Computed properties of BaSrZrSnO6 (P4/mmm)

BaSrZrSnO6 was built from BaSrSn2O6 (Cm; itself made from BaTiO3 by substitution) by making a 2 + 2 superlattice of Sn and Zr (001) planes.

How was it computed?
Structure relaxed by PBEsol in the program VASP. Also run on that structure: the hybrid HSE06@PBE (GPAW).

Computing times, on virtual CPUs of a shared server
Method | k-points | One run
PBEsol (VASP) | 6×6×2 | not given
HSE06@PBE (GPAW) | 3×3×1 | 2.7 min on 6 CPUs
One run is the wall time to compute the 20-atom cell from scratch, at fixed geometry with those k-points, plus any analysis of its bands, orbitals and charges, which differs between methods.

A machine-learned potential finds that this structure, once disturbed, distorts and gains at least 6 meV per atom. The HSE06@PBE k-mesh misses a band edge, which was reached by a step of 0.21 eV along the PBEsol bands.

Where are the atoms?
{"space_group": "P4/mmm (No. 123)", "abc_angstrom": [4.134, 4.134, 16.446], "angles": [90, 90, 90], "sites": [["O", "4i", 0, 0.5, 0.1227], ["O", "4i", 0, 0.5, 0.3789], ["O", "1a", 0, 0, 0], ["O", "1b", 0, 0, 0.5], ["O", "2g", 0, 0, 0.2527], ["Sr", "1c", 0.5, 0.5, 0], ["Sr", "1d", 0.5, 0.5, 0.5], ["Zr", "2g", 0, 0, 0.1248], ["Sn", "2g", 0, 0, 0.3773], ["Ba", "2h", 0.5, 0.5, 0.2536]]}

What does the calculation predict?
Band gap (eV): PBEsol gives 1.97, HSE06@PBE gives 3.67
Formation energy (eV/atom): PBEsol gives −2.864
Volume per atom (Å³): PBEsol gives 14.06

In PBEsol the gap is indirect; the valence edge is mainly O p.

What is known of its stability?
At 0 K, the machine-learned potential MACE-MPA-0+D3(BJ) finds it unstable, with imaginary vibration at the zone centre (down to 28i cm⁻¹).